Tetragonal CsKAgInCl6 from first principles

CsKAgInCl6 was modelled from Cs2AgInCl6 (Fm-3m) by replacing 50% of the Cs by K in an ordered pattern, then rearranging the K and Cs atoms into a pattern of space group P42/mmc.

How was it computed?
We optimised the atoms and lattice with plane-wave PBEsol in VASP, keeping the symmetry. We then ran the hybrid HSE06@PBE (GPAW) on the result. For comparison we relaxed it with the machine-learned potential PET-MAD-S 1.6.

Computing times, on virtual CPUs of a shared server
Method | k-points | One run
PBEsol (VASP) | 3×3×2 | not given
HSE06@PBE (GPAW) | 2×2×1 | 2.1 min on 6 CPUs
PET-MAD-S 1.6 | n/a | under 1 s on 1 CPU
One run is the wall time to compute the 20-atom cell from scratch, at fixed geometry with those k-points, plus any analysis of its bands, orbitals and charges, which differs between methods.

A machine-learned potential finds that this structure, once disturbed, distorts and gains at least 6 meV per atom.

What does the calculation predict?
Band gap (eV): PBEsol gives 0.76, HSE06@PBE gives 2.22
Formation energy (eV/atom): PBEsol gives −1.398, PET-MAD-S 1.6 gives −1.647
Volume per atom (Å³): PBEsol gives 27.47, PET-MAD-S 1.6 gives 28.47
Harmonic-mean electron mass (m_e): PBEsol gives 0.261

In PBEsol the gap is direct in this ordered cell; the valence edge is mainly Ag d and Cl p; the conduction edge is mainly In s and Ag s.

What is known of its stability?
At 0 K, PET-MAD-S 1.6 finds it unstable, with imaginary vibration at the zone centre (down to 42i cm⁻¹).

Where are the atoms?
data_CsKAgInCl6
_symmetry_space_group_name_H-M 'P42/mmc'
_symmetry_Int_Tables_number 131
_cell_length_a 7.302
_cell_length_b 7.302
_cell_length_c 10.304
_cell_angle_alpha 90
_cell_angle_beta 90
_cell_angle_gamma 90
loop_
_atom_site_label
_atom_site_fract_x
_atom_site_fract_y
_atom_site_fract_z
Cl1 0.2488 0.26 0
Cl2 0 0.5 0.2447
Ag1 0.5 0 0
In1 0 0.5 0
K1 0.5 0.5 0.25
Cs1 0 0 0.25